Relaxed structures: Ni2Al3

In Ni2Al3, a fraction x of the Ni atoms was replaced by Rh. Every composition used one cell of 10 atoms with 4 of these sites, and the atoms and the lattice relaxed.

Ni2Al3 (started in I4/mmm), relaxed in mBEEF (VASP):
{"group": "Fmmm", "cell": {"a": 4.165, "b": 4.171, "c": 14.274}, "sites": [["Al", "4a", 0, 0, 0], ["Al", "8i", 0, 0, 0.1884], ["Ni", "8i", 0, 0, 0.3983]]}

Ni3RhAl6 (Amm2), relaxed in PBEsol (our DFT code):
{"group": "Amm2", "cell": {"a": 4.279, "b": 4.278, "c": 14.012}, "sites": [["Al", "2a", 0, 0, 0.0016], ["Al", "2a", 0, 0, 0.1902], ["Al", "2a", 0, 0, 0.8071], ["Al", "2b", 0.5, 0, 0.3071], ["Al", "2b", 0.5, 0, 0.5014], ["Al", "2b", 0.5, 0, 0.6896], ["Ni", "2a", 0, 0, 0.6038], ["Ni", "2b", 0.5, 0, 0.1047], ["Ni", "2b", 0.5, 0, 0.8967], ["Rh", "2a", 0, 0, 0.3978]]}

NiRhAl3 (Cmcm), relaxed in PBEsol (our DFT code):
{"group": "Cmcm", "cell": {"a": 4.346, "b": 13.915, "c": 4.347}, "sites": [["Al", "4c", 0, 0.0571, 0.75], ["Al", "4c", 0, 0.2498, 0.75], ["Al", "4c", 0, 0.4426, 0.75], ["Ni", "4c", 0, 0.3551, 0.25], ["Rh", "4c", 0, 0.1468, 0.25]]}

NiRhAl3 (Cmcm), relaxed in mBEEF (VASP):
{"group": "Cmcm", "cell": {"a": 4.324, "b": 13.946, "c": 4.326}, "sites": [["Al", "4c", 0, 0.0575, 0.75], ["Al", "4c", 0, 0.2498, 0.75], ["Al", "4c", 0, 0.4421, 0.75], ["Ni", "4c", 0, 0.3557, 0.25], ["Rh", "4c", 0, 0.1467, 0.25]]}

NiRhAl3 (Cmcm), relaxed in HSE06 (our DFT code):
{"group": "Cmcm", "cell": {"a": 4.342, "b": 13.952, "c": 4.343}, "sites": [["Al", "4c", 0, 0.0572, 0.75], ["Al", "4c", 0, 0.2496, 0.75], ["Al", "4c", 0, 0.442, 0.75], ["Ni", "4c", 0, 0.3552, 0.25], ["Rh", "4c", 0, 0.1465, 0.25]]}

Rh2Al3 (started in I4/mmm), relaxed in mBEEF (VASP):
{"group": "Fmmm", "cell": {"a": 4.362, "b": 4.363, "c": 14.225}, "sites": [["Al", "4a", 0, 0, 0], ["Al", "8i", 0, 0, 0.1936], ["Rh", "8i", 0, 0, 0.3951]]}

Rh2Al3 (started in I4/mmm), relaxed in HSE06 (our DFT code):
{"group": "Fmmm", "cell": {"a": 4.372, "b": 4.373, "c": 14.26}, "sites": [["Al", "4a", 0, 0, 0], ["Al", "8i", 0, 0, 0.1937], ["Rh", "8i", 0, 0, 0.395]]}
